Relaxed structures: In3GaSe2S2

Biaxial strain was applied to In3GaSe2S2 in the (0001) plane. Positive strain is tensile. Indices refer to the conventional cell of the ordered crystal (R3m). The atoms and the rest of the lattice relaxed, so that the only stress is the imposed one.

In3GaSe2S2 (R3m), relaxed in r2SCAN+D3(BJ) (VASP):
{"group": "R3m", "cell": {"a": 3.869, "c": 49.226}, "sites": [["Ga", "3a", 0, 0, 0.0564], ["In", "3a", 0, 0, 0.0032], ["In", "3a", 0, 0, 0.4992], ["In", "3a", 0, 0, 0.5557], ["S", "3a", 0, 0, 0.3128], ["S", "3a", 0, 0, 0.4089], ["Se", "3a", 0, 0, 0.8051], ["Se", "3a", 0, 0, 0.9164]]}

In3GaSe2S2 (R3m), relaxed in rev-vdW-DF2 (VASP):
{"group": "R3m", "cell": {"a": 3.9, "c": 48.975}, "sites": [["Ga", "3a", 0, 0, 0.9433], ["In", "3a", 0, 0, 0.444], ["In", "3a", 0, 0, 0.501], ["In", "3a", 0, 0, 0.9972], ["S", "3a", 0, 0, 0.5903], ["S", "3a", 0, 0, 0.6881], ["Se", "3a", 0, 0, 0.0827], ["Se", "3a", 0, 0, 0.1957]]}

In3GaSe2S2 (R3m), +0.8% biaxial strain in the (0001) plane, relaxed in r2SCAN+D3(BJ) (VASP):
{"group": "R3m", "cell": {"a": 3.9, "c": 48.96}, "sites": [["Ga", "3a", 0, 0, 0.0565], ["In", "3a", 0, 0, 0.0029], ["In", "3a", 0, 0, 0.4992], ["In", "3a", 0, 0, 0.5559], ["S", "3a", 0, 0, 0.3128], ["S", "3a", 0, 0, 0.4087], ["Se", "3a", 0, 0, 0.8053], ["Se", "3a", 0, 0, 0.9164]]}

In3GaSe2S2 (R3m), +0.8% biaxial strain in the (0001) plane, relaxed in rev-vdW-DF2 (VASP):
{"group": "R3m", "cell": {"a": 3.932, "c": 48.694}, "sites": [["Ga", "3a", 0, 0, 0.9432], ["In", "3a", 0, 0, 0.4437], ["In", "3a", 0, 0, 0.5012], ["In", "3a", 0, 0, 0.9974], ["S", "3a", 0, 0, 0.5904], ["S", "3a", 0, 0, 0.688], ["Se", "3a", 0, 0, 0.0827], ["Se", "3a", 0, 0, 0.1957]]}

In3GaSe2S2 (R3m), +1.6% biaxial strain in the (0001) plane, relaxed in r2SCAN+D3(BJ) (VASP):
{"group": "R3m", "cell": {"a": 3.931, "c": 48.687}, "sites": [["Ga", "3a", 0, 0, 0.0565], ["In", "3a", 0, 0, 0.0027], ["In", "3a", 0, 0, 0.499], ["In", "3a", 0, 0, 0.5562], ["S", "3a", 0, 0, 0.3129], ["S", "3a", 0, 0, 0.4086], ["Se", "3a", 0, 0, 0.8054], ["Se", "3a", 0, 0, 0.9165]]}

In3GaSe2S2 (R3m), +1.6% biaxial strain in the (0001) plane, relaxed in rev-vdW-DF2 (VASP):
{"group": "R3m", "cell": {"a": 3.963, "c": 48.372}, "sites": [["Ga", "3a", 0, 0, 0.943], ["In", "3a", 0, 0, 0.4435], ["In", "3a", 0, 0, 0.5014], ["In", "3a", 0, 0, 0.9977], ["S", "3a", 0, 0, 0.5904], ["S", "3a", 0, 0, 0.688], ["Se", "3a", 0, 0, 0.0826], ["Se", "3a", 0, 0, 0.1957]]}

In3GaSe2S2 (R3m), +2.4% biaxial strain in the (0001) plane, relaxed in r2SCAN+D3(BJ) (VASP):
{"group": "R3m", "cell": {"a": 3.962, "c": 48.351}, "sites": [["Ga", "3a", 0, 0, 0.0568], ["In", "3a", 0, 0, 0.0025], ["In", "3a", 0, 0, 0.4987], ["In", "3a", 0, 0, 0.5563], ["S", "3a", 0, 0, 0.313], ["S", "3a", 0, 0, 0.4087], ["Se", "3a", 0, 0, 0.8052], ["Se", "3a", 0, 0, 0.9164]]}

In3GaSe2S2 (R3m), +2.4% biaxial strain in the (0001) plane, relaxed in rev-vdW-DF2 (VASP):
{"group": "R3m", "cell": {"a": 3.994, "c": 48.045}, "sites": [["Ga", "3a", 0, 0, 0.9428], ["In", "3a", 0, 0, 0.4432], ["In", "3a", 0, 0, 0.5015], ["In", "3a", 0, 0, 0.998], ["S", "3a", 0, 0, 0.5905], ["S", "3a", 0, 0, 0.6881], ["Se", "3a", 0, 0, 0.0825], ["Se", "3a", 0, 0, 0.1957]]}

In3GaSe2S2 (R3m), +2.4% biaxial strain in the (0001) plane, other dimensions held, relaxed in r2SCAN+D3(BJ) (VASP):
{"group": "R3m", "cell": {"a": 3.962, "c": 49.221}, "sites": [["Ga", "3a", 0, 0, 0.0563], ["In", "3a", 0, 0, 0.0029], ["In", "3a", 0, 0, 0.4992], ["In", "3a", 0, 0, 0.5559], ["S", "3a", 0, 0, 0.3136], ["S", "3a", 0, 0, 0.408], ["Se", "3a", 0, 0, 0.8061], ["Se", "3a", 0, 0, 0.9157]]}

In3GaSe2S2 (R3m), +2.4% biaxial strain in the (0001) plane, other dimensions held, relaxed in rev-vdW-DF2 (VASP):
{"group": "R3m", "cell": {"a": 3.994, "c": 48.975}, "sites": [["Ga", "3a", 0, 0, 0.9433], ["In", "3a", 0, 0, 0.4437], ["In", "3a", 0, 0, 0.5011], ["In", "3a", 0, 0, 0.9975], ["S", "3a", 0, 0, 0.5912], ["S", "3a", 0, 0, 0.6873], ["Se", "3a", 0, 0, 0.0834], ["Se", "3a", 0, 0, 0.1948]]}
